Relaxed structures: Mn2CoAl

In Mn2CoAl, one Co atom in 8 was replaced by Fe, Ni or Rh. All runs used one cell of 32 atoms, in which the atoms and the lattice relaxed.

Mn2CoAl (P4mm), spin-polarized, relaxed in PBEsol (doubtful):
{"group": "P4mm", "cell": {"a": 2.825, "c": 5.64}, "sites": [["Al", "1b", 0.5, 0.5, 0.7237], ["Co", "1a", 0, 0, 0.4751], ["Mn", "1a", 0, 0, 0.0033], ["Mn", "1b", 0.5, 0.5, 0.225]]}

Fe substituting for Co in Mn2CoAl (P4mm), 1 in 8, spin-polarized, relaxed in r2SCAN:
{"group": "I4mm", "cell": {"a": 8.374, "c": 11.827}, "sites": [["Al", "8d", 0, 0.245, 0.8549], ["Al", "8d", 0, 0.2474, 0.3529], ["Co", "2a", 0, 0, 0.7388], ["Co", "4b", 0, 0.5, 0.248], ["Co", "8c", 0.2492, 0.2492, 0.7431], ["Fe", "2a", 0, 0, 0.2255], ["Mn", "2a", 0, 0, 0.4934], ["Mn", "2a", 0, 0, 0.9986], ["Mn", "4b", 0, 0.5, 0.4868], ["Mn", "8c", 0.2493, 0.2493, 0.491], ["Mn", "8d", 0, 0.2533, 0.6274], ["Mn", "8d", 0, 0.2609, 0.1262]]}

Fe substituting for Co in Mn2CoAl (P4mm), 1 in 8, spin-polarized, relaxed in PBEsol (doubtful):
{"group": "I4mm", "cell": {"a": 7.984, "c": 11.282}, "sites": [["Al", "8d", 0, 0.25, 0.862], ["Al", "8d", 0, 0.25, 0.3619], ["Co", "2a", 0, 0, 0.7376], ["Co", "4b", 0, 0.5, 0.2374], ["Co", "8c", 0.2496, 0.2496, 0.7377], ["Fe", "2a", 0, 0, 0.2356], ["Mn", "2a", 0, 0, 0.5016], ["Mn", "2a", 0, 0, 0.9999], ["Mn", "4b", 0, 0.5, 0.0014], ["Mn", "8c", 0.2496, 0.2496, 0.0021], ["Mn", "8d", 0, 0.2486, 0.1132], ["Mn", "8d", 0, 0.2505, 0.6122]]}

Ni substituting for Co in Mn2CoAl (P4mm), 1 in 8, spin-polarized, relaxed in r2SCAN:
{"group": "I4mm", "cell": {"a": 8.325, "c": 11.937}, "sites": [["Al", "8d", 0, 0.2502, 0.8531], ["Al", "8d", 0, 0.2515, 0.3544], ["Co", "2a", 0, 0, 0.7418], ["Co", "4b", 0, 0.5, 0.2423], ["Co", "8c", 0.2485, 0.2485, 0.2425], ["Mn", "2a", 0, 0, 0.4907], ["Mn", "2a", 0, 0, 0.9904], ["Mn", "4b", 0, 0.5, 0.4912], ["Mn", "8c", 0.2496, 0.2496, 0.9912], ["Mn", "8d", 0, 0.2505, 0.6272], ["Mn", "8d", 0, 0.2519, 0.1256], ["Ni", "2a", 0, 0, 0.243]]}

Ni substituting for Co in Mn2CoAl (P4mm), 1 in 8, spin-polarized, relaxed in PBEsol (doubtful):
{"group": "I4mm", "cell": {"a": 7.988, "c": 11.312}, "sites": [["Al", "8d", 0, 0.25, 0.8618], ["Al", "8d", 0, 0.2514, 0.3628], ["Co", "2a", 0, 0, 0.7374], ["Co", "4b", 0, 0.5, 0.2376], ["Co", "8c", 0.2491, 0.2491, 0.2377], ["Mn", "2a", 0, 0, 0.0021], ["Mn", "2a", 0, 0, 0.5005], ["Mn", "4b", 0, 0.5, 0.0016], ["Mn", "8c", 0.2498, 0.2498, 0.5011], ["Mn", "8d", 0, 0.2495, 0.6128], ["Mn", "8d", 0, 0.2517, 0.1115], ["Ni", "2a", 0, 0, 0.2394]]}

Rh substituting for Co in Mn2CoAl (P4mm), 1 in 8, spin-polarized, relaxed in r2SCAN:
{"group": "I4mm", "cell": {"a": 8.405, "c": 11.85}, "sites": [["Al", "8d", 0, 0.248, 0.8534], ["Al", "8d", 0, 0.2532, 0.3557], ["Co", "2a", 0, 0, 0.7382], ["Co", "4b", 0, 0.5, 0.2449], ["Co", "8c", 0.2498, 0.2498, 0.2421], ["Mn", "2a", 0, 0, 0.4923], ["Mn", "2a", 0, 0, 0.9931], ["Mn", "4b", 0, 0.5, 0.4883], ["Mn", "8c", 0.2494, 0.2494, 0.9911], ["Mn", "8d", 0, 0.2543, 0.6266], ["Mn", "8d", 0, 0.2599, 0.1246], ["Rh", "2a", 0, 0, 0.2443]]}

Rh substituting for Co in Mn2CoAl (P4mm), 1 in 8, spin-polarized, relaxed in PBEsol (doubtful):
{"group": "I4mm", "cell": {"a": 8.021, "c": 11.336}, "sites": [["Al", "8d", 0, 0.2492, 0.8613], ["Al", "8d", 0, 0.2546, 0.3642], ["Co", "2a", 0, 0, 0.7369], ["Co", "4b", 0, 0.5, 0.2373], ["Co", "8c", 0.2499, 0.2499, 0.2375], ["Mn", "2a", 0, 0, 0.0011], ["Mn", "2a", 0, 0, 0.5018], ["Mn", "4b", 0, 0.5, 0.0011], ["Mn", "8c", 0.2498, 0.2498, 0.0016], ["Mn", "8d", 0, 0.2491, 0.613], ["Mn", "8d", 0, 0.2552, 0.1099], ["Rh", "2a", 0, 0, 0.2424]]}
